Crystal record: Rb2WOCl5 (I4mm)

The starting structure is a calculated one from the Alexandria database (agm005167606).

r2SCAN: meta-GGA DFT (our DFT code), gave the structure
HSE06: hybrid DFT (our DFT code), relaxed for itself
PBEsol: plane-wave DFT (our DFT code), relaxed for itself
PET-OMat-S: machine-learned potential, relaxed for itself

Computing times, on virtual CPUs of a shared Intel Xeon server
Method | k-points | One run
r2SCAN (our DFT code) | 7×7×7 | 3.9 min on 1 CPU
PBEsol (our DFT code) | 7×7×7 | 3.7 min on 1 CPU
MS-PBEl (VASP) | 7×7×7 | not given
r2SCAN+D3(BJ) (our DFT code) | 7×7×7 | 2.6 min on 1 CPU
HSE06 (our DFT code) | 7×7×7 | 2.7 min on 8 CPUs
PET-OMat-S | n/a | under 1 s on 1 CPU
One run is the wall time to compute the 9-atom cell from scratch, at fixed geometry with those k-points, plus any analysis of its bands, orbitals and charges, which differs between methods.

HSE06 tends to make a metal's bands too wide and its moments too large, so a GGA is often nearer to measurement. The density of states is a broadened average over interpolated bands, and can be 20% or more from the value at the Fermi level itself. The k-mesh alone can make changes of about 3% in the density of states, so its trend here is hardly resolved.

Property | r2SCAN | HSE06 | PBEsol | PET-OMat-S
Formation energy (eV/atom) | −1.812 | −1.630 | −1.632 | n/a
Volume per atom (Å³) | 27.06 | 28.33 | 26.28 | 29.70
Density of states at E_F (states/eV per atom) | 0.45 | 0.43 | 0.41 | n/a
Highest phonon at Γ (cm⁻¹) | 970 | 1003 | 949 | 875

It has no band gap in r2SCAN, and the states at the Fermi level are mainly W d. It has none in HSE06 either.

At 0 K, r2SCAN finds a vibration that is very soft or unstable.

The crystal is tetragonal (I4mm). Its primitive cell in extended XYZ format, in Å:
9
Lattice="4.9975 -3.4907 3.4907 4.9975 3.4907 -3.4907 -4.9975 3.4907 3.4907" pbc="T T T"
O 9.406 0 0
Cl 5.146 0 0
Cl 7.478 -1.681 1.681
Cl 7.478 1.681 1.681
Cl 7.478 1.681 -1.681
Cl 2.48 1.809 1.809
Rb 4.985 3.491 0
Rb 4.985 0 3.491
W 7.701 0 0